Relaxed structures: Fe5ZnO8

One point defect at a time was put into Fe5ZnO8: Fe vacancy (4-fold site); Zn-on-Fe antisite (4-fold site); Fe vacancy (6-fold site). The perfect cell has 28 atoms. Its lattice was held, and the atoms relaxed.

Fe5ZnO8 (F-43m), spin-polarized, relaxed in PBEsol (VASP):
{"group": "F-43m", "cell": {"a": 8.334}, "sites": [["Fe", "4c", 0.25, 0.25, 0.25], ["Fe", "16e", 0.1252, 0.1252, 0.8748], ["O", "16e", 0.1202, 0.1202, 0.1202], ["O", "16e", 0.1341, 0.1341, 0.6341], ["Zn", "4b", 0, 0, 0.5]]}

A neutral Fe vacancy (4-fold site) in Fe5ZnO8 (F-43m), 28-atom cell, spin-polarized, relaxed in PBEsol (VASP):
{"group": "P-4m2", "cell": {"a": 5.893, "c": 8.334}, "sites": [["Fe", "1c", 0.5, 0.5, 0.5], ["Fe", "4j", 0, 0.2521, 0.3846], ["Fe", "4k", 0.2424, 0.5, 0.1332], ["O", "4j", 0, 0.2137, 0.6148], ["O", "4j", 0, 0.2922, 0.1607], ["O", "4k", 0.2147, 0.5, 0.3954], ["O", "4k", 0.2855, 0.5, 0.874], ["Zn", "2g", 0, 0.5, 0.7516]]}

A neutral Zn-on-Fe antisite (4-fold site) in Fe5ZnO8 (F-43m), 28-atom cell, spin-polarized, relaxed in PBEsol (VASP):
{"group": "P-4m2", "cell": {"a": 5.893, "c": 8.334}, "sites": [["Fe", "1c", 0.5, 0.5, 0.5], ["Fe", "4j", 0, 0.2585, 0.3735], ["Fe", "4k", 0.2458, 0.5, 0.1305], ["O", "4j", 0, 0.2238, 0.6086], ["O", "4j", 0, 0.2718, 0.1385], ["O", "4k", 0.2357, 0.5, 0.3721], ["O", "4k", 0.2793, 0.5, 0.8856], ["Zn", "1a", 0, 0, 0], ["Zn", "2g", 0, 0.5, 0.7481]]}

A neutral Fe vacancy (6-fold site) in Fe5ZnO8 (F-43m), 28-atom cell, spin-polarized, relaxed in PBEsol (VASP):
27
Lattice="4.1668 0 4.1668 4.1668 0 -4.1668 0 8.3337 0" pbc="T T T"
Zn 4.118 4.167 -4.118
O 5.054 1.003 -3.266
O 3.211 7.43 -3.211
Fe 3.111 1.048 -3.111
O 3.028 2.916 -3.028
O 5.162 5.364 -2.968
Fe 2.141 6.24 -2.141
O 2.964 1.092 -1.212
O 3.245 5.107 -1.162
Fe 1.054 1.032 -1.054
O 1.084 2.962 -1.084
Fe 5.229 5.238 -1.062
O 5.265 7.285 -1.098
O 1.053 7.388 -1.053
O 5.173 3.095 -1.006
Fe 3.098 3.208 -0.972
O 7.135 5.364 -0.995
O 7.433 1.003 -0.887
Zn 4.148 0.03 0.019
O 3.217 2.887 0.95
O 5.329 5.107 0.921
Fe 1.083 7.256 1.008
Fe 5.139 3.208 1.069
O 5.379 1.092 1.203
O 2.951 7.478 1.216
Fe 2.083 2.039 2.084
Fe 3.158 7.256 3.084
